Relaxed structures from a DFT study of interstitial Fe in ZrO2 (P42/nmc)

They can include metastable forms and reference structures, such as a clean host or a free molecule. Learned potentials proposed many of the starting structures, and made any amorphous part.

A periodic cell (FeO40Zr20, charge +5, atomic moments summing to 2.9 μB), relaxed in r2SCAN:
61
Lattice="3.6008 7.2017 -5.2272 3.6008 7.2017 5.2272 7.2017 -3.6008 -5.2272" pbc="T T T"
O 10.031 2.791 -7.982
O 8.133 4.455 -7.632
Zr 6.308 4.361 -6.546
Zr 9.953 4.573 -6.511
O 6.281 2.625 -5.382
O 6.318 6.089 -5.394
O 9.88 6.353 -5.371
O 13.643 9.951 -5.379
O 9.96 2.777 -5.348
O 8.137 0.897 -5.114
O 4.48 4.38 -5.069
O 8.152 4.409 -5.067
O 11.72 8.193 -5.054
O 7.891 8.103 -4.87
O 4.914 8.111 -4.721
Zr 4.515 6.077 -4.006
Zr 8.153 6.122 -4.016
Zr 7.84 -0.804 -3.908
Zr 4.62 2.602 -3.901
Zr 8.11 2.638 -3.946
Zr 11.613 6.449 -3.945
Zr 11.813 9.931 -3.863
Zr 8.364 10.003 -3.928
Fe 6.336 8.265 -3.441
O 2.684 2.625 -2.858
O 6.299 6.514 -2.86
O 6.179 -0.905 -2.751
O 6.36 2.621 -2.785
O 9.823 6.402 -2.775
O 10.022 9.849 -2.76
O 9.8 2.65 -2.74
O 4.572 4.512 -2.486
O 8.014 4.568 -2.468
O 11.773 8.116 -2.452
O 8.113 0.755 -2.411
O 8.073 11.611 -2.414
O 4.489 0.888 -2.34
O 7.86 8.49 -2.256
O 4.628 8.501 -2.16
Zr 6.317 0.905 -1.35
O 2.688 2.684 -1.374
Zr 9.771 4.508 -1.374
Zr 2.692 0.587 -1.327
Zr 2.767 4.771 -1.328
Zr 9.959 8.074 -1.312
Zr 6.267 4.442 -1.25
Zr 6.304 11.771 -1.233
Zr 6.254 8.071 -0.867
O 6.259 2.685 -0.189
O 9.96 6.229 -0.187
O 6.242 6.193 -0.106
O 6.245 9.948 -0.092
O 4.414 4.477 0.142
O 8.102 4.446 0.172
O 8.111 8.006 0.298
O 4.488 8.121 0.436
Zr 8.032 6.192 1.354
Zr 4.406 6.271 1.405
O 2.702 2.834 1.551
O 6.273 6.213 2.454
O 4.427 7.956 3.025

A periodic cell (FeO96Zr48, charge +2), relaxed in r2SCAN:
145
Lattice="0 -7.2017 10.4544 7.2017 -10.8025 0 7.2017 10.8025 0" pbc="T T T"
O 8.097 -6.197 0.217
O 4.49 -2.798 0.215
O 8.052 0.903 0.226
O 11.745 0.902 0.226
O 4.494 4.603 0.218
O 8.108 8.002 0.214
O 4.582 -6.369 0.254
O 8.01 -2.631 0.28
O 11.785 -2.632 0.28
O 8.017 4.433 0.253
O 1.234 0.901 0.512
O 4.158 0.904 0.511
Zr 8.061 -7.942 1.242
Zr 0.859 -1.055 1.245
Zr 4.537 -1.053 1.245
Zr 4.539 2.859 1.248
Zr 4.51 -4.577 1.291
Zr 8.094 -4.42 1.303
Zr 11.706 -4.421 1.303
Zr 8.092 -0.865 1.335
Zr 11.706 -0.865 1.336
Zr 8.093 2.668 1.33
Zr 11.713 2.668 1.327
Zr 8.089 6.225 1.292
Fe 2.697 0.905 1.864
O 9.899 -7.972 2.217
O 2.698 -1.021 2.218
O 6.329 -8.154 2.339
O 2.699 -4.544 2.33
O 6.296 -4.501 2.338
O 13.533 -0.852 2.346
O 6.266 -0.848 2.345
O 6.271 2.651 2.34
O 9.903 2.665 2.331
O 6.302 6.3 2.337
O 9.899 -4.461 2.359
O 9.899 -0.869 2.353
O 8.097 -6.29 2.849
O 0.898 -2.715 2.845
O 4.499 -2.713 2.845
O 4.5 4.512 2.85
O 4.508 -6.344 2.875
O 8.089 -2.66 2.875
O 11.71 -2.66 2.875
O 8.077 0.901 2.87
O 11.724 0.899 2.869
O 8.091 4.457 2.876
O 8.299 -9.903 3.002
O 4.299 0.905 3.001
Zr 6.356 -9.904 3.903
Zr 2.7 -6.322 3.91
Zr 6.316 -6.301 3.933
Zr 9.899 -6.249 3.903
Zr 2.698 -2.764 3.896
Zr 6.282 -2.704 3.927
Zr 9.899 -2.673 3.911
Zr 13.517 -2.702 3.928
Zr 6.243 0.899 3.904
Zr 9.901 0.903 3.903
Zr 6.283 4.503 3.934
Zr 2.698 0.882 4.339
O 6.363 -8.113 4.945
O 2.697 -4.529 4.931
O 6.315 -4.501 4.944
O 13.485 -4.499 4.945
O 6.233 2.69 4.946
O 9.896 2.687 4.94
O 6.348 -11.696 4.956
O 9.9 -8.016 5.028
O 9.899 -4.474 4.951
O 2.699 -1.015 5.034
O 6.248 -0.894 4.956
O 9.902 -0.876 4.958
O 4.542 -9.896 5.449
O 8.054 0.905 5.449
O 4.522 -6.319 5.501
O 8.088 -6.271 5.47
O 11.71 -6.269 5.47
O 0.871 -2.743 5.471
O 4.526 -2.743 5.471
O 8.092 -2.675 5.472
O 11.709 -2.675 5.472
O 8.071 4.484 5.502
O 8.125 -9.914 5.607
O 4.474 0.89 5.608
Zr 4.493 -8.123 6.526
Zr 0.895 -4.524 6.539
Zr 4.5 -4.526 6.539
Zr 8.104 -4.466 6.505
Zr 11.695 -4.466 6.506
Zr 8.098 -0.876 6.513
Zr 11.699 -0.877 6.512
Zr 8.105 2.68 6.525
Zr 8.081 -11.777 6.57
Zr 8.092 -8.052 6.551
Zr 11.706 -8.05 6.552
Zr 4.516 -0.975 6.568
O 2.698 -8.064 7.517
O 2.698 -4.527 7.517
O 9.899 -0.907 7.549
O 6.281 -11.719 7.582
O 9.9 -11.685 7.6
O 6.298 -8.073 7.569
O 9.899 -8.119 7.604
O 6.318 -4.516 7.561
O 9.899 -4.499 7.559
O 13.481 -4.516 7.561
O 6.315 -0.913 7.583
O 6.3 2.733 7.568
O 8.099 -13.499 8.073
O 4.494 -9.896 8.056
O 8.127 -6.314 8.069
O 11.671 -6.314 8.069
O 4.5 -2.696 8.073
O 8.1 -2.713 8.094
O 11.698 -2.714 8.095
O 8.102 0.906 8.056
O 8.082 -9.902 8.156
O 0.883 -6.284 8.183
O 4.512 -6.284 8.181
O 4.515 0.912 8.156
Zr 6.298 -13.496 9.133
Zr 2.698 -9.973 9.114
Zr 6.282 -9.904 9.139
Zr 9.9 -9.859 9.128
Zr 6.359 -6.298 9.076
Zr 13.44 -6.299 9.076
Zr 6.298 -2.695 9.134
Zr 9.899 -2.749 9.107
Zr 2.699 -2.619 9.135
Zr 6.314 0.898 9.138
Zr 2.697 -6.296 9.157
Zr 9.899 -6.309 9.156
O 2.699 -8.19 10.08
O 2.689 -4.406 10.086
O 6.448 -15.347 10.17
O 6.292 -11.702 10.17
O 9.897 -11.618 10.219
O 6.146 -8.052 10.174
O 9.897 -8.081 10.226
O 13.654 -8.054 10.173
O 6.144 -4.543 10.168
O 9.901 -4.518 10.195
O 9.901 -0.987 10.177
O 6.301 -0.901 10.171

A periodic cell (FeO96Zr48, charge +4, atomic moments summing to 1.9 μB), relaxed in r2SCAN:
145
Lattice="0 -7.2017 10.4544 7.2017 -10.8025 0 7.2017 10.8025 0" pbc="T T T"
O 4.625 -6.402 0.208
O 8.114 -6.154 0.171
O 4.493 -2.847 0.169
O 7.97 -2.602 0.247
O 8.035 0.901 0.171
O 11.777 0.902 0.17
O 7.989 4.404 0.21
O 4.502 4.648 0.172
O 8.139 7.978 0.178
O 11.848 -2.602 0.251
O 1.348 0.896 0.565
O 4.074 0.913 0.57
Zr 8.013 -7.873 1.181
Zr 0.795 -1.111 1.21
Zr 4.599 -1.126 1.178
Zr 4.609 2.931 1.195
Zr 4.514 -4.628 1.256
Zr 8.101 -4.374 1.27
Zr 11.709 -4.375 1.275
Zr 8.107 -0.85 1.308
Zr 11.686 -0.85 1.31
Zr 8.116 2.655 1.3
Zr 11.706 2.651 1.301
Zr 8.099 6.185 1.252
Fe 2.709 0.9 1.85
O 9.905 -8.124 2.131
O 2.71 -0.884 2.119
O 6.332 -8.185 2.299
O 2.707 -4.549 2.319
O 6.301 -4.506 2.316
O 9.899 -0.872 2.343
O 6.278 -0.827 2.311
O 13.519 -0.842 2.32
O 6.288 2.637 2.306
O 9.909 2.666 2.315
O 6.311 6.301 2.317
O 9.904 -4.458 2.353
O 4.521 -6.356 2.833
O 8.136 -6.354 2.796
O 0.935 -2.656 2.802
O 4.475 -2.657 2.796
O 8.09 -2.654 2.838
O 11.711 -2.659 2.839
O 8.093 0.903 2.832
O 11.716 0.899 2.832
O 4.474 4.455 2.798
O 8.098 4.452 2.834
O 8.351 -9.935 3.017
O 4.259 0.903 3.026
Zr 6.34 -9.904 3.885
Zr 2.708 -6.346 3.868
Zr 6.334 -6.294 3.906
Zr 9.905 -6.19 3.919
Zr 2.706 -2.825 3.911
Zr 6.279 -2.703 3.899
Zr 13.524 -2.704 3.902
Zr 9.9 -2.645 3.88
Zr 6.268 0.896 3.882
Zr 9.903 0.905 3.881
Zr 6.285 4.503 3.906
Zr 2.703 0.877 4.424
O 6.395 -11.699 4.929
O 6.424 -8.112 4.906
O 2.708 -4.571 4.92
O 6.333 -4.495 4.913
O 13.479 -4.499 4.913
O 9.903 -4.435 4.945
O 6.212 -0.895 4.927
O 6.192 2.688 4.909
O 9.905 2.678 4.922
O 9.906 -7.992 5
O 2.7 -1.047 5.014
O 9.911 -0.857 4.951
O 4.593 -9.891 5.401
O 8.108 -6.242 5.422
O 11.7 -6.243 5.42
O 0.887 -2.777 5.429
O 4.523 -2.772 5.431
O 11.731 -2.655 5.429
O 8.082 -2.65 5.43
O 8.023 0.907 5.404
O 4.565 -6.335 5.46
O 8.049 4.469 5.461
O 8.149 -9.916 5.614
O 4.457 0.884 5.617
Zr 8.091 -11.809 6.538
Zr 4.5 -8.128 6.501
Zr 8.098 -8.028 6.514
Zr 11.712 -8.027 6.515
Zr 0.901 -4.548 6.519
Zr 4.512 -4.549 6.519
Zr 8.113 -4.438 6.473
Zr 11.705 -4.442 6.471
Zr 4.529 -1.003 6.541
Zr 8.111 -0.869 6.492
Zr 11.706 -0.869 6.489
Zr 8.112 2.676 6.501
O 6.31 -8.053 7.535
O 2.706 -8.035 7.474
O 2.707 -4.546 7.482
O 6.336 -4.521 7.536
O 9.909 -4.48 7.538
O 13.481 -4.523 7.536
O 9.907 -0.912 7.531
O 6.302 2.751 7.538
O 6.291 -11.719 7.56
O 9.91 -11.675 7.578
O 9.906 -8.127 7.575
O 6.324 -0.914 7.561
O 8.112 -13.502 8.03
O 4.498 -9.893 8.009
O 8.156 -6.307 8.01
O 11.659 -6.31 8.01
O 4.504 -2.702 8.032
O 8.118 0.916 8.015
O 8.085 -9.896 8.133
O 8.107 -2.708 8.053
O 11.71 -2.706 8.051
O 4.532 0.915 8.137
O 0.891 -6.281 8.162
O 4.524 -6.271 8.16
Zr 6.391 -6.293 9.012
Zr 13.425 -6.298 9.01
Zr 6.31 -13.482 9.087
Zr 2.707 -9.992 9.092
Zr 6.291 -9.918 9.091
Zr 9.908 -9.844 9.073
Zr 2.708 -6.291 9.106
Zr 9.907 -6.313 9.118
Zr 9.908 -2.766 9.061
Zr 6.304 -2.678 9.091
Zr 2.708 -2.591 9.109
Zr 6.325 0.894 9.097
O 2.753 -8.2 10.022
O 2.691 -4.384 10.04
O 6.528 -15.361 10.125
O 6.301 -11.705 10.14
O 6.083 -8.035 10.126
O 6.086 -4.556 10.128
O 6.327 -0.895 10.143
O 6.535 2.772 10.133
O 9.91 -11.575 10.212
O 9.911 -8.076 10.214
O 9.904 -4.528 10.18
O 9.903 -1.025 10.164

A periodic cell (FeO96Zr48, atomic moments summing to 2.1 μB), relaxed in r2SCAN:
145
Lattice="0 -7.2017 10.4544 7.2017 -10.8025 0 7.2017 10.8025 0" pbc="T T T"
O 8.1 -6.25 0.24
O 4.488 -2.75 0.235
O 4.489 4.551 0.24
O 8.101 8.048 0.234
O 4.514 -6.322 0.276
O 8.08 -2.679 0.294
O 11.714 -2.68 0.294
O 0.954 0.902 0.336
O 4.43 0.899 0.335
O 8.077 0.901 0.276
O 11.718 0.9 0.277
O 8.079 4.478 0.276
Zr 8.066 -8.019 1.29
Zr 4.502 -4.525 1.311
Zr 8.096 -4.476 1.321
Zr 11.7 -4.478 1.32
Zr 0.863 -0.984 1.285
Zr 4.531 -0.982 1.289
Zr 8.098 -0.889 1.333
Zr 11.7 -0.89 1.333
Zr 8.095 2.691 1.327
Zr 11.703 2.692 1.326
Zr 4.528 2.781 1.289
Zr 8.092 6.276 1.312
Fe 2.696 0.897 1.721
O 9.898 -7.934 2.328
O 2.696 -4.512 2.338
O 6.297 -4.502 2.343
O 2.696 -1.076 2.318
O 9.898 2.69 2.345
O 6.298 6.299 2.343
O 6.296 -8.116 2.369
O 9.898 -4.492 2.359
O 6.3 -0.888 2.372
O 9.899 -0.891 2.362
O 13.498 -0.888 2.371
O 6.299 2.687 2.368
O 8.159 -9.905 2.945
O 4.497 -6.31 2.891
O 8.076 -6.267 2.893
O 0.873 -2.74 2.881
O 4.519 -2.739 2.882
O 8.099 -2.695 2.9
O 11.697 -2.696 2.9
O 4.436 0.899 2.945
O 8.092 0.9 2.893
O 11.704 0.9 2.894
O 4.518 4.535 2.893
O 8.098 4.492 2.891
Zr 6.327 -9.903 3.918
Zr 2.697 -6.306 3.926
Zr 6.294 -6.304 3.94
Zr 9.898 -6.285 3.913
Zr 2.696 -2.717 3.9
Zr 6.297 -2.7 3.938
Zr 9.898 -2.699 3.935
Zr 13.499 -2.7 3.937
Zr 6.269 0.9 3.919
Zr 9.899 0.898 3.925
Zr 6.3 4.499 3.939
Zr 2.696 0.903 4.179
O 2.697 -4.512 4.947
O 6.312 -11.7 4.975
O 6.314 -8.107 4.974
O 9.893 -8.042 5.033
O 6.298 -4.502 4.965
O 9.897 -4.492 4.97
O 13.497 -4.502 4.965
O 2.698 -0.96 5.023
O 6.282 -0.896 4.974
O 9.899 -0.898 4.968
O 6.281 2.697 4.975
O 9.898 2.697 4.952
O 4.501 -9.903 5.492
O 4.502 -6.308 5.506
O 8.082 -6.289 5.513
O 11.71 -6.289 5.513
O 0.883 -2.714 5.495
O 4.511 -2.713 5.496
O 8.092 -2.696 5.507
O 11.702 -2.697 5.508
O 8.092 0.9 5.492
O 8.093 4.495 5.506
O 8.104 -9.901 5.569
O 4.49 0.902 5.569
Zr 4.497 -8.113 6.535
Zr 0.894 -4.506 6.536
Zr 4.498 -4.506 6.535
Zr 8.095 -4.492 6.541
Zr 11.7 -4.493 6.542
Zr 8.098 -0.89 6.535
Zr 11.697 -0.891 6.534
Zr 8.097 2.691 6.535
Zr 8.092 -11.736 6.564
Zr 8.091 -8.074 6.573
Zr 11.704 -8.073 6.574
Zr 4.501 -0.933 6.565
O 2.696 -8.094 7.546
O 2.696 -4.503 7.547
O 6.289 -11.708 7.586
O 9.897 -11.691 7.601
O 6.288 -8.094 7.592
O 9.897 -8.095 7.613
O 6.298 -4.503 7.581
O 9.898 -4.517 7.578
O 13.498 -4.502 7.582
O 6.305 -0.906 7.586
O 9.898 -0.907 7.568
O 6.304 2.708 7.591
O 8.095 -13.494 8.098
O 4.497 -9.905 8.092
O 8.092 -9.898 8.15
O 0.891 -6.297 8.131
O 4.501 -6.296 8.131
O 8.091 -6.309 8.129
O 11.706 -6.309 8.13
O 4.498 -2.691 8.098
O 8.101 -2.709 8.119
O 11.695 -2.709 8.119
O 4.501 0.904 8.15
O 8.097 0.897 8.092
Zr 2.696 -9.935 9.136
Zr 2.696 -6.3 9.141
Zr 2.695 -2.662 9.149
Zr 6.297 -2.695 9.149
Zr 6.296 -13.496 9.15
Zr 6.287 -9.909 9.153
Zr 9.897 -9.885 9.168
Zr 6.295 -6.303 9.158
Zr 9.898 -6.307 9.164
Zr 13.503 -6.302 9.161
Zr 9.898 -2.72 9.151
Zr 6.306 0.892 9.153
O 2.689 -8.139 10.125
O 2.692 -4.462 10.131
O 6.329 -15.301 10.197
O 6.294 -11.703 10.187
O 9.897 -11.671 10.209
O 6.262 -8.103 10.202
O 9.897 -8.09 10.219
O 13.532 -8.104 10.202
O 6.261 -4.5 10.196
O 9.898 -4.512 10.197
O 6.296 -0.903 10.187
O 9.897 -0.935 10.182

A periodic cell (FeO96Zr48, charge +1, atomic moments summing to 3 μB), relaxed in r2SCAN:
145
Lattice="0 -7.2017 10.4544 7.2017 -10.8025 0 7.2017 10.8025 0" pbc="T T T"
O 8.107 -6.266 0.244
O 4.497 -2.735 0.242
O 4.498 4.539 0.244
O 8.105 8.066 0.242
O 4.501 -6.311 0.265
O 8.103 -2.69 0.273
O 11.702 -2.69 0.273
O 0.871 0.902 0.31
O 4.532 0.9 0.31
O 8.092 0.901 0.265
O 11.713 0.9 0.266
O 8.103 4.491 0.264
Zr 8.007 -8.005 1.309
Zr 4.503 -4.528 1.306
Zr 8.102 -4.474 1.31
Zr 11.703 -4.473 1.31
Zr 0.808 -0.998 1.304
Zr 4.597 -0.996 1.308
Zr 8.125 -0.893 1.308
Zr 11.682 -0.893 1.309
Fe 2.701 0.901 1.317
Zr 8.122 2.696 1.306
Zr 11.682 2.696 1.305
Zr 4.594 2.799 1.305
Zr 8.1 6.274 1.305
O 9.903 -8.064 2.305
O 2.701 -4.481 2.338
O 6.302 -4.502 2.344
O 9.903 -4.521 2.348
O 2.701 -0.938 2.303
O 9.902 2.703 2.348
O 6.302 6.301 2.343
O 6.264 -8.099 2.372
O 6.34 -0.901 2.373
O 9.903 -0.903 2.355
O 13.468 -0.9 2.371
O 6.337 2.702 2.371
O 8.13 -9.9 2.901
O 4.493 -6.286 2.878
O 8.086 -6.314 2.879
O 0.883 -2.69 2.872
O 4.519 -2.69 2.872
O 8.111 -2.716 2.885
O 11.695 -2.715 2.885
O 4.473 0.898 2.901
O 8.108 0.901 2.882
O 11.697 0.901 2.882
O 4.518 4.49 2.879
O 8.11 4.515 2.878
Zr 6.306 -9.905 3.92
Zr 2.701 -6.299 3.925
Zr 6.285 -6.299 3.935
Zr 9.903 -6.292 3.914
Zr 2.701 -2.708 3.906
Zr 6.316 -2.7 3.935
Zr 9.903 -2.703 3.93
Zr 13.491 -2.7 3.935
Zr 6.297 0.898 3.92
Zr 9.902 0.899 3.926
Zr 6.318 4.503 3.935
Zr 2.701 0.902 4.043
O 2.7 -4.497 4.944
O 6.311 -11.7 4.966
O 6.308 -8.105 4.969
O 9.903 -8.075 4.982
O 6.3 -4.5 4.964
O 9.903 -4.503 4.958
O 13.506 -4.501 4.965
O 2.701 -0.926 4.979
O 6.292 -0.897 4.966
O 9.903 -0.902 4.964
O 6.295 2.697 4.969
O 9.903 2.7 4.952
O 4.508 -9.904 5.49
O 8.119 -9.9 5.519
O 4.505 -6.303 5.487
O 8.097 -6.295 5.497
O 11.708 -6.295 5.496
O 0.894 -2.703 5.486
O 4.507 -2.704 5.486
O 8.098 -2.699 5.496
O 11.707 -2.7 5.496
O 4.484 0.903 5.52
O 8.096 0.898 5.489
O 8.099 4.5 5.487
Zr 8.103 -11.716 6.544
Zr 4.514 -8.109 6.523
Zr 8.101 -8.087 6.548
Zr 11.704 -8.087 6.549
Zr 0.887 -4.497 6.523
Zr 4.515 -4.497 6.524
Zr 8.104 -4.5 6.537
Zr 11.701 -4.5 6.537
Zr 4.5 -0.914 6.543
Zr 8.108 -0.896 6.533
Zr 11.698 -0.897 6.532
Zr 8.09 2.693 6.523
O 2.701 -8.085 7.549
O 2.701 -4.515 7.546
O 6.298 -11.705 7.575
O 9.903 -11.709 7.581
O 6.305 -8.103 7.582
O 9.902 -8.096 7.585
O 6.308 -4.496 7.577
O 9.903 -4.51 7.572
O 13.497 -4.497 7.578
O 6.305 -0.902 7.575
O 9.903 -0.892 7.571
O 6.3 2.699 7.582
O 8.103 -13.509 8.099
O 4.499 -9.893 8.098
O 8.104 -9.907 8.118
O 0.876 -6.299 8.09
O 4.526 -6.299 8.09
O 8.097 -6.303 8.116
O 11.708 -6.304 8.116
O 4.5 -2.707 8.099
O 8.108 -2.697 8.106
O 11.698 -2.697 8.107
O 4.5 0.896 8.118
O 8.105 0.909 8.098
Zr 2.701 -6.3 9.033
Zr 6.298 -13.491 9.132
Zr 2.702 -9.899 9.147
Zr 6.301 -9.913 9.134
Zr 9.903 -9.903 9.149
Zr 9.903 -6.303 9.143
Zr 2.701 -2.701 9.149
Zr 6.306 -2.688 9.132
Zr 9.903 -2.699 9.145
Zr 6.303 0.889 9.133
Zr 6.304 -6.302 9.157
Zr 13.501 -6.302 9.156
O 6.313 -15.29 10.196
O 6.302 -11.703 10.182
O 9.902 -11.695 10.187
O 2.699 -8.075 10.166
O 6.291 -8.115 10.198
O 9.902 -8.095 10.198
O 13.516 -8.115 10.197
O 2.704 -4.525 10.166
O 6.29 -4.487 10.195
O 9.904 -4.507 10.189
O 6.303 -0.9 10.181
O 9.903 -0.909 10.179

A periodic cell (FeO96Zr48, charge +3, atomic moments summing to 1 μB), relaxed in r2SCAN:
145
Lattice="0 -7.2017 10.4544 7.2017 -10.8025 0 7.2017 10.8025 0" pbc="T T T"
O 4.589 -6.38 0.236
O 8.092 -6.185 0.202
O 4.499 -2.812 0.2
O 8.052 0.903 0.203
O 11.75 0.9 0.203
O 8.011 4.423 0.238
O 4.503 4.612 0.204
O 8.103 7.992 0.201
O 8.006 -2.622 0.262
O 11.796 -2.625 0.264
O 1.286 0.899 0.53
O 4.111 0.905 0.53
Zr 8.029 -7.91 1.23
Zr 0.826 -1.088 1.237
Zr 4.571 -1.089 1.23
Zr 4.577 2.891 1.239
Zr 4.509 -4.596 1.278
Zr 8.096 -4.404 1.289
Zr 11.706 -4.407 1.291
Zr 8.101 -0.86 1.323
Zr 11.697 -0.863 1.322
Zr 8.106 2.662 1.316
Zr 11.706 2.66 1.315
Zr 8.093 6.209 1.28
Fe 2.699 0.906 1.821
O 9.9 -8.054 2.191
O 2.701 -0.936 2.196
O 6.323 -8.159 2.333
O 2.701 -4.542 2.327
O 6.297 -4.501 2.33
O 9.9 -0.875 2.346
O 13.523 -0.85 2.34
O 6.274 -0.844 2.338
O 6.285 2.649 2.334
O 9.904 2.669 2.326
O 6.304 6.301 2.331
O 9.9 -4.463 2.354
O 8.114 -6.318 2.826
O 0.913 -2.686 2.827
O 4.484 -2.686 2.824
O 4.489 4.484 2.83
O 4.511 -6.343 2.859
O 8.089 -2.662 2.858
O 11.712 -2.663 2.859
O 8.083 0.901 2.854
O 11.722 0.898 2.853
O 8.094 4.461 2.861
O 8.313 -9.905 2.994
O 4.288 0.91 2.994
Zr 6.347 -9.905 3.899
Zr 2.702 -6.332 3.897
Zr 6.321 -6.3 3.921
Zr 9.903 -6.228 3.916
Zr 2.697 -2.787 3.911
Zr 6.282 -2.704 3.917
Zr 9.899 -2.664 3.896
Zr 13.517 -2.704 3.921
Zr 6.256 0.898 3.898
Zr 9.903 0.903 3.895
Zr 6.286 4.502 3.925
Zr 2.7 0.882 4.362
O 6.361 -11.698 4.949
O 6.375 -8.112 4.936
O 2.699 -4.543 4.929
O 6.316 -4.501 4.934
O 9.901 -4.463 4.948
O 13.488 -4.501 4.938
O 6.238 -0.896 4.946
O 6.226 2.69 4.938
O 9.899 2.683 4.934
O 9.898 -8.011 5.02
O 2.703 -1.019 5.028
O 9.905 -0.874 4.951
O 4.555 -9.896 5.431
O 8.046 0.903 5.431
O 4.532 -6.324 5.488
O 8.097 -6.262 5.451
O 11.704 -6.265 5.454
O 4.519 -2.753 5.456
O 0.882 -2.748 5.459
O 8.087 -2.671 5.454
O 11.718 -2.671 5.454
O 8.065 4.478 5.49
O 8.134 -9.914 5.599
O 4.467 0.885 5.599
Zr 4.497 -8.126 6.516
Zr 11.709 -8.052 6.542
Zr 8.095 -8.043 6.538
Zr 0.895 -4.529 6.532
Zr 4.504 -4.531 6.532
Zr 8.106 -4.459 6.495
Zr 11.696 -4.46 6.494
Zr 8.099 -0.878 6.503
Zr 11.698 -0.878 6.501
Zr 8.106 2.676 6.515
Zr 8.081 -11.779 6.564
Zr 4.517 -0.985 6.559
O 2.7 -8.06 7.507
O 2.7 -4.537 7.509
O 9.899 -0.912 7.539
O 6.281 -11.72 7.576
O 9.903 -11.682 7.589
O 6.303 -8.07 7.561
O 9.899 -8.126 7.593
O 6.322 -4.52 7.556
O 9.901 -4.491 7.552
O 13.479 -4.519 7.555
O 6.316 -0.916 7.576
O 6.299 2.735 7.561
O 4.495 -9.896 8.041
O 8.138 -6.311 8.046
O 11.663 -6.312 8.045
O 8.104 0.905 8.042
O 8.1 -13.504 8.059
O 8.084 -9.905 8.141
O 4.501 -2.702 8.061
O 8.1 -2.712 8.078
O 11.699 -2.711 8.078
O 4.517 0.909 8.141
O 0.881 -6.287 8.179
O 4.519 -6.285 8.178
Zr 13.427 -6.299 9.05
Zr 6.299 -13.495 9.116
Zr 2.699 -9.976 9.101
Zr 6.285 -9.909 9.119
Zr 9.901 -9.861 9.112
Zr 2.7 -6.297 9.132
Zr 6.375 -6.299 9.05
Zr 9.901 -6.309 9.142
Zr 6.3 -2.693 9.119
Zr 9.9 -2.748 9.093
Zr 2.7 -2.619 9.123
Zr 6.314 0.894 9.12
O 2.707 -8.201 10.067
O 2.688 -4.398 10.072
O 6.47 -15.357 10.163
O 6.295 -11.704 10.157
O 9.901 -11.614 10.213
O 9.9 -8.08 10.218
O 6.127 -8.044 10.166
O 13.679 -8.045 10.166
O 6.123 -4.555 10.163
O 9.902 -4.521 10.189
O 9.9 -0.994 10.173
O 6.304 -0.902 10.159
